Crystal record: Zr2Ni3O8 (C2/c)

The starting structure is that of Mg2NiNb2O8 (C2/c), with Nb replaced by Zr, and Mg replaced by Ni.

Method
VASP relaxed the atoms and the lattice in PBE+U, with PBE PAW potentials (O, Ni_pv, Zr_sv), a 520 eV cutoff, Gaussian smearing of 0.05 eV, U = 6.2 eV on Ni d and 4×4×5 k-points along the computed cell's own vectors. r2SCAN was run once at that geometry, with no U, from the same starting spins. The spins are collinear and spin–orbit coupling is left out, so no moment has an orbital part. An atom's moment is the part within a sphere round it, so the atoms' moments needn't add up to the cell's. In a test, such moments on V to Ni lay typically 0.2 to 0.4 μB from measured ordered moments. In a test, a search of spin orders like the one below ended with antiparallel spins for three in four known antiferromagnets, and with parallel ones for seven in eight ferromagnets.

Computing times, on virtual CPUs of a shared Intel Xeon server
Method | k-points | Work | Runs | Total CPU time
PBE+U (VASP) | 4×4×5 | 1 cell of 26 atoms, relaxed | 16 | 34 h
r2SCAN (VASP) | 4×4×5 | 1 cell of 26 atoms, fixed geometry | 1 | 4.1 h
A total includes any relaxation, mostly from another method's geometry, and further runs for band edges, spin states, other properties or references, whose cells and meshes can differ.

In a metal, r2SCAN tends to overstate moments. The PBE+U formation energy is against the pure elements, each relaxed by the same method but with no U on Ni. It includes the fitted corrections of Wang et al. (2021) that the Materials Project uses: −0.687 eV for each O and −2.541 eV for each Ni. In a test on known compounds, such values lay typically 0.05 eV per atom from measured enthalpies, and over 0.18 in one case of ten. It doesn't show whether the crystal is stable against other compounds.

Structure
The crystal is monoclinic (C2/c). Its 26-atom cell in POSCAR format:
Zr2Ni3O8
1.0
10.0456 -2.7984 -0.595
10.0456 2.7984 -0.595
-0.3666 0 5.1285
O Ni Zr
16 6 4
Direct
0.1432 0.9902 0.4034
0.0098 0.8568 0.0966
0.8568 0.0098 0.5966
0.9902 0.1432 0.9034
0.5094 0.6168 0.9842
0.3832 0.4906 0.5158
0.4906 0.3832 0.0158
0.6168 0.5094 0.4842
0.3176 0.0674 0.0233
0.9326 0.6824 0.4767
0.8298 0.561 0.0759
0.439 0.1702 0.4241
0.1702 0.439 0.9241
0.561 0.8298 0.5759
0.0674 0.3176 0.5233
0.6824 0.9326 0.9767
0.3795 0.1306 0.7466
0.8694 0.6205 0.7534
0.6205 0.8694 0.2534
0.1306 0.3795 0.2466
0.6727 0.3273 0.75
0.3273 0.6727 0.25
0.3328 0.8834 0.7447
0.1166 0.6672 0.7553
0.6672 0.1166 0.2553
0.8834 0.3328 0.2447

Spin moments in μB, in the same order of atoms:
PBE+U: −0.05 −0.05 −0.05 −0.05 −0.08 −0.08 −0.08 −0.08 −0.06 −0.06 −0.15 −0.15 −0.15 −0.15 −0.06 −0.06 1.51 1.51 1.51 1.51 1.66 1.66 0.04 0.04 0.04 0.04
r2SCAN: 0.00 0.00 0.00 0.00 0.01 0.01 0.01 0.01 0.10 0.10 −0.03 −0.03 −0.03 −0.03 0.10 0.10 1.16 1.16 1.16 1.16 1.38 1.38 0.04 0.04 0.04 0.04

Results
Property | Method and value
Net spin moment of the 26-atom cell | PBE+U gives 8.00 μB, r2SCAN gives 8.01 μB
Formation energy | PBE+U gives −2.273 eV/atom
Volume | PBE+U gives 11.04 Å³ per atom

In PBE+U the state given has parallel spins, and no gap or one of under 0.1 eV. Its spins started with sizes of 1 μB on Ni. The crystal was first relaxed from a start with parallel spins, and two other patterns of signs were then tried at that geometry. The first state is the one given. The nearest other had antiparallel spins that cancel, and lay 55 meV per atom of Ni above it. An order that wasn't tried may lie lower. The relaxation kept the symmetry of the atoms and their starting spins. Any distortions of under 0.02 Å were then averaged out.